Pt4Ni3PdAu4In4 (I4mm)

Pt4Ni3PdAu4In4 was built from PtPdAgGa (P4mm) by replacing Ag by Au, then replacing 75% of the Pd by Ni in an ordered pattern, then replacing Ga by In.

Method
The geometry is from r2SCAN (our DFT code, 500 eV cutoff) under symmetry constraints. Values from the hybrid HSE06 (our DFT code) and the machine-learned potential PET-OMat-S follow a separate relaxation.

Computing times, on virtual CPUs of a shared AMD EPYC server
Method | k-points | One run
r2SCAN (our DFT code) | 6×6×6 | 3.5 min on 1 CPU
r2SCAN (VASP) | 6×6×6 | not given
TM (VASP) | 6×6×6 | not given
r2SCAN (our DFT code, second run) | 6×6×6 | 2 min on 1 CPU
HSE06 (our DFT code) | 6×6×6 | 94 s on 16 CPUs
PET-OMat-S | n/a | under 1 s on 1 CPU
One run is the wall time to compute the 16-atom cell from scratch, at fixed geometry with those k-points, plus any analysis of its bands, orbitals and charges, which differs between methods.

The properties listed below are for a state with no moment on Ni. HSE06 tends to make a metal's bands too wide and its moments too large, so a GGA is often nearer to measurement. The density of states is a broadened average over interpolated bands, and can be 20% or more from the value at the Fermi level itself.

Structure
The crystal is tetragonal (I4mm). Its primitive cell in POSCAR format:
Pt4Ni3PdAu4In4
1.0
0 6.041 0
-6.041 0 0
3.0205 3.0205 7.011
In Ni Pd Au Pt
4 3 1 4 4
Direct
0.1428 0.8572 0.2058
0.1428 0.3486 0.2058
0.6514 0.8572 0.2058
0.6514 0.3486 0.2058
0.0147 0.9853 0.9707
0.0164 0.4836 0.9673
0.5164 0.9836 0.9673
0.5125 0.4875 0.975
0.8883 0.1117 0.7363
0.8883 0.6246 0.7363
0.3754 0.1117 0.7363
0.3754 0.6246 0.7363
0.7634 0.2366 0.4733
0.7684 0.7316 0.4632
0.2684 0.2316 0.4632
0.2722 0.7278 0.4556

Properties
Property | Method and value
Formation energy (eV/atom) | r2SCAN gives −0.179, HSE06 gives −0.241, PET-OMat-S gives −0.151
Volume per atom (Å³) | r2SCAN gives 15.99, HSE06 gives 15.97, PET-OMat-S gives 16.43
Bulk modulus (GPa) | PET-OMat-S gives 145
Density of states within 0.4 eV of E_F (states/eV per atom) | r2SCAN gives 0.38, HSE06 gives 0.28

It has no band gap in r2SCAN. It has none in HSE06 either.

Stability
At 0 K, PET-OMat-S finds no imaginary vibration in a supercell of 64 atoms.